Relaxed structures: Ag3Zn2F7

In Ag3Zn2F7 at 16 GPa, every Zn atom was replaced by Mg, Ni or Cu. Each began in the structure of Ag3Zn2F7, and the atoms and the lattice relaxed at 16 GPa within its symmetry.

Ag3Mg2F7 (I4/mmm), at 16 GPa, relaxed in r2SCAN (VASP):
{"group": "I4/mmm", "cell": {"a": 3.713, "c": 19.184}, "sites": [["Ag", "2a", 0, 0, 0], ["Ag", "4e", 0, 0, 0.1877], ["F", "2b", 0, 0, 0.5], ["F", "4e", 0, 0, 0.3018], ["F", "8g", 0, 0.5, 0.0965], ["Mg", "4e", 0, 0, 0.4009]]}

Ag3Mg2F7 (I4/mmm), at 16 GPa, relaxed in PBEsol (VASP):
{"group": "I4/mmm", "cell": {"a": 3.717, "c": 19.035}, "sites": [["Ag", "2a", 0, 0, 0], ["Ag", "4e", 0, 0, 0.1867], ["F", "2b", 0, 0, 0.5], ["F", "4e", 0, 0, 0.3001], ["F", "8g", 0, 0.5, 0.0965], ["Mg", "4e", 0, 0, 0.4]]}

Ag3Ni2F7 (I4/mmm), at 16 GPa, spin-polarized, relaxed in r2SCAN (VASP):
{"group": "I4/mmm", "cell": {"a": 3.781, "c": 19.086}, "sites": [["Ag", "2a", 0, 0, 0], ["Ag", "4e", 0, 0, 0.1839], ["F", "2b", 0, 0, 0.5], ["F", "4e", 0, 0, 0.2977], ["F", "8g", 0, 0.5, 0.0952], ["Ni", "4e", 0, 0, 0.3984]]}

Ag3Ni2F7 (I4/mmm), at 16 GPa, spin-polarized, relaxed in PBEsol (VASP):
{"group": "I4/mmm", "cell": {"a": 3.769, "c": 18.857}, "sites": [["Ag", "2a", 0, 0, 0], ["Ag", "4e", 0, 0, 0.1817], ["F", "2b", 0, 0, 0.5], ["F", "4e", 0, 0, 0.2951], ["F", "8g", 0, 0.5, 0.0934], ["Ni", "4e", 0, 0, 0.3964]]}

Ag3Cu2F7 (I4/mmm), at 16 GPa, relaxed in r2SCAN (VASP):
{"group": "I4/mmm", "cell": {"a": 3.771, "c": 19.142}, "sites": [["Ag", "2a", 0, 0, 0], ["Ag", "4e", 0, 0, 0.1846], ["Cu", "4e", 0, 0, 0.3992], ["F", "2b", 0, 0, 0.5], ["F", "4e", 0, 0, 0.2974], ["F", "8g", 0, 0.5, 0.0956]]}

Ag3Cu2F7 (I4/mmm), at 16 GPa, relaxed in PBEsol (VASP):
{"group": "I4/mmm", "cell": {"a": 3.773, "c": 18.917}, "sites": [["Ag", "2a", 0, 0, 0], ["Ag", "4e", 0, 0, 0.1833], ["Cu", "4e", 0, 0, 0.3985], ["F", "2b", 0, 0, 0.5], ["F", "4e", 0, 0, 0.296], ["F", "8g", 0, 0.5, 0.0952]]}
